Relaxed structures: HfPtSe4

In HfPtSe4, every Se atom was replaced by S or Te. Each began in the structure of HfPtSe4, and the atoms and the lattice relaxed within its symmetry.

HfPtSe4 (P1), relaxed in r2SCAN+D3(BJ) (VASP):
24
Lattice="-6.9499 1.8285 -0.1797 -0.038 7.1754 0.0797 -0.7612 -1.9019 -11.4025" pbc="T T T"
Se -3.298 1.755 -10.401
Se -3.051 5.255 -10.159
Pt -5.019 3.562 -10.097
Hf -5.052 -0.296 -9.93
Se -6.77 1.757 -9.846
Se -7.002 5.177 -9.815
Se -4.878 3.645 -7.582
Se -4.57 -0.077 -7.387
Pt -6.614 5.442 -7.292
Hf -6.592 1.571 -7.157
Se -1.413 1.789 -6.91
Se -1.623 5.248 -6.795
Se -6.391 5.551 -4.782
Se -6.099 1.83 -4.599
Hf -1.161 1.664 -4.251
Pt -1.18 5.5 -4.279
Se -2.923 3.704 -4.026
Se -3.131 7.164 -4.006
Se -0.951 5.28 -1.778
Se -0.736 1.834 -1.656
Pt -2.705 3.496 -1.505
Hf -2.735 7.308 -1.331
Se -4.635 1.803 -1.23
Se -4.457 5.263 -1.216

HfPtSe4 (P1), relaxed in rev-vdW-DF2 (VASP):
24
Lattice="-6.9295 1.8377 -0.1645 -0.0543 7.1499 0.0829 -0.7305 -1.8983 -11.4054" pbc="T T T"
Se -3.268 1.734 -10.406
Pt -4.979 3.579 -10.112
Se -2.963 5.269 -10.122
Hf -5.022 -0.326 -9.884
Se -6.735 1.75 -9.838
Se -7.022 5.158 -9.832
Se -4.85 3.642 -7.58
Se -4.481 -0.041 -7.354
Pt -6.59 5.463 -7.298
Hf -6.567 1.554 -7.118
Se -1.412 1.768 -6.916
Se -1.671 5.232 -6.814
Se -6.371 5.557 -4.768
Se -6.01 1.874 -4.574
Pt -1.178 5.529 -4.29
Hf -1.163 1.636 -4.219
Se -2.925 3.691 -4.062
Se -3.183 7.156 -3.988
Se -0.946 5.267 -1.772
Se -0.673 1.816 -1.637
Pt -2.699 3.444 -1.522
Hf -2.74 7.304 -1.281
Se -4.672 1.774 -1.208
Se -4.454 5.241 -1.248

HfPtS4 (P1), relaxed in rev-vdW-DF2 (VASP):
24
Lattice="-6.5985 1.7375 -0.0994 -0.0174 6.8962 0.0961 -0.6185 -1.8618 -10.8867" pbc="T T T"
S -3.011 1.639 -9.89
Pt -4.659 3.367 -9.585
S -2.795 4.995 -9.643
Hf -4.702 -0.315 -9.445
S -6.34 1.651 -9.348
S -6.537 4.927 -9.294
S -4.541 3.475 -7.177
S -4.289 -0.115 -7.001
Pt -6.205 5.186 -6.878
Hf -6.195 1.496 -6.779
S -1.286 1.712 -6.596
S -1.46 5.032 -6.457
S -5.995 5.319 -4.475
S -5.769 1.733 -4.326
Hf -1.065 1.635 -4.048
Pt -1.068 5.271 -4.048
S -2.751 3.569 -3.813
S -2.908 6.884 -3.779
S -0.847 5.037 -1.656
S -0.691 1.727 -1.565
Pt -2.542 3.343 -1.4
Hf -2.562 6.957 -1.23
S -4.367 1.714 -1.133
S -4.227 5.023 -1.113

HfPtTe4 (P1), relaxed in rev-vdW-DF2 (VASP):
24
Lattice="-7.3884 2.0223 -0.1981 -0.1284 7.5936 0.0278 -0.7695 -1.912 -12.1586" pbc="T T T"
Te -3.596 1.964 -11.143
Pt -5.35 4.006 -10.847
Te -3.088 5.78 -10.816
Te -7.609 5.589 -10.602
Hf -5.35 -0.3 -10.497
Te -7.174 1.961 -10.478
Te -5.272 3.987 -8.149
Pt -7.066 6.002 -7.91
Te -4.615 0.15 -7.832
Hf -6.992 1.681 -7.549
Te -1.513 1.877 -7.384
Te -1.896 5.579 -7.351
Te -6.908 5.988 -5.209
Te -6.262 2.148 -4.855
Pt -1.297 5.976 -4.684
Hf -1.252 1.653 -4.482
Te -3.135 3.881 -4.394
Te -3.534 7.582 -4.303
Te -1.116 5.706 -1.978
Te -0.658 2.074 -1.736
Pt -2.942 3.666 -1.677
Te -4.746 5.66 -1.392
Hf -2.971 7.928 -1.388
Te -5.095 1.907 -1.289

HfPtS4 (P-1), held on the lattice of HfPtSe4, relaxed in r2SCAN+D3(BJ) (VASP):
{"group": "P-1", "cell": {"a": 7.18, "b": 7.191, "c": 11.576, "alpha": 92.61, "beta": 100.12, "gamma": 104.97}, "sites": [["Hf", "2i", 0.0432, 0.8736, 0.3711], ["Hf", "2i", 0.1788, 0.6284, 0.1278], ["Pt", "2i", 0.3113, 0.3764, 0.8748], ["Pt", "2i", 0.4339, 0.126, 0.6242], ["S", "2i", 0.0005, 0.1172, 0.8519], ["S", "2i", 0.1245, 0.8687, 0.5975], ["S", "2i", 0.1432, 0.6287, 0.9014], ["S", "2i", 0.2546, 0.6305, 0.3501], ["S", "2i", 0.2779, 0.3842, 0.6606], ["S", "2i", 0.3802, 0.3807, 0.087], ["S", "2i", 0.3958, 0.1143, 0.4105], ["S", "2i", 0.4749, 0.1322, 0.838]]}

HfPtS4 (P-1), held on the lattice of HfPtSe4, relaxed in rev-vdW-DF2 (VASP):
{"group": "P-1", "cell": {"a": 7.153, "b": 7.176, "c": 11.576, "alpha": 92.36, "beta": 100.16, "gamma": 105.16}, "sites": [["Hf", "2i", 0.0317, 0.8716, 0.3689], ["Hf", "2i", 0.172, 0.6292, 0.1294], ["Pt", "2i", 0.3068, 0.3776, 0.8745], ["Pt", "2i", 0.4329, 0.1274, 0.6241], ["S", "2i", 0.003, 0.8918, 0.1472], ["S", "2i", 0.1232, 0.863, 0.5968], ["S", "2i", 0.1433, 0.6372, 0.9019], ["S", "2i", 0.2507, 0.629, 0.3515], ["S", "2i", 0.2821, 0.394, 0.6594], ["S", "2i", 0.379, 0.3812, 0.0877], ["S", "2i", 0.3933, 0.1118, 0.4096], ["S", "2i", 0.4743, 0.1345, 0.8392]]}
